Relaxed structures: MnRh2Ga

In MnRh2Ga, one Mn atom in 8 was replaced by Co or Cu. All runs used one cell of 32 atoms, in which the atoms and the lattice relaxed.

Co substituting for Mn in MnRh2Ga (Fm-3m), 1 in 8, spin-polarized, relaxed in r2SCAN:
{"group": "Fm-3m", "cell": {"a": 12.033}, "sites": [["Co", "4a", 0, 0, 0], ["Ga", "8c", 0.25, 0.25, 0.25], ["Ga", "24e", 0, 0, 0.2514], ["Mn", "4b", 0, 0, 0.5], ["Mn", "24d", 0, 0.25, 0.25], ["Rh", "32f", 0.1234, 0.1234, 0.1234], ["Rh", "32f", 0.1253, 0.1253, 0.3747]]}

Co substituting for Mn in MnRh2Ga (Fm-3m), 1 in 8, spin-polarized, relaxed in PBEsol:
{"group": "Fm-3m", "cell": {"a": 11.925}, "sites": [["Co", "4a", 0, 0, 0], ["Ga", "8c", 0.25, 0.25, 0.25], ["Ga", "24e", 0, 0, 0.2501], ["Mn", "4b", 0, 0, 0.5], ["Mn", "24d", 0, 0.25, 0.25], ["Rh", "32f", 0.1242, 0.1242, 0.1242], ["Rh", "32f", 0.1251, 0.1251, 0.3749]]}

Co substituting for Mn in MnRh2Ga (Fm-3m), 1 in 8, spin-polarized, relaxed in r2SCAN+rVV10:
{"group": "Fm-3m", "cell": {"a": 11.99}, "sites": [["Co", "4a", 0, 0, 0], ["Ga", "8c", 0.25, 0.25, 0.25], ["Ga", "24e", 0, 0, 0.2514], ["Mn", "4b", 0, 0, 0.5], ["Mn", "24d", 0, 0.25, 0.25], ["Rh", "32f", 0.1234, 0.1234, 0.1234], ["Rh", "32f", 0.1253, 0.1253, 0.3747]]}

Cu substituting for Mn in MnRh2Ga (Fm-3m), 1 in 8, spin-polarized, relaxed in r2SCAN:
{"group": "Fm-3m", "cell": {"a": 12.023}, "sites": [["Cu", "4a", 0, 0, 0], ["Ga", "8c", 0.25, 0.25, 0.25], ["Ga", "24e", 0, 0, 0.2503], ["Mn", "4b", 0, 0, 0.5], ["Mn", "24d", 0, 0.25, 0.25], ["Rh", "32f", 0.1239, 0.1239, 0.1239], ["Rh", "32f", 0.125, 0.125, 0.375]]}

Cu substituting for Mn in MnRh2Ga (Fm-3m), 1 in 8, spin-polarized, relaxed in PBEsol:
{"group": "Fm-3m", "cell": {"a": 11.926}, "sites": [["Cu", "4a", 0, 0, 0], ["Ga", "8c", 0.25, 0.25, 0.25], ["Ga", "24e", 0, 0, 0.2498], ["Mn", "4b", 0, 0, 0.5], ["Mn", "24d", 0, 0.25, 0.25], ["Rh", "32f", 0.1249, 0.1249, 0.1249], ["Rh", "32f", 0.1249, 0.1249, 0.3751]]}

Cu substituting for Mn in MnRh2Ga (Fm-3m), 1 in 8, spin-polarized, relaxed in r2SCAN+rVV10:
{"group": "Fm-3m", "cell": {"a": 11.98}, "sites": [["Cu", "4a", 0, 0, 0], ["Ga", "8c", 0.25, 0.25, 0.25], ["Ga", "24e", 0, 0, 0.2503], ["Mn", "4b", 0, 0, 0.5], ["Mn", "24d", 0, 0.25, 0.25], ["Rh", "32f", 0.1239, 0.1239, 0.1239], ["Rh", "32f", 0.125, 0.125, 0.375]]}
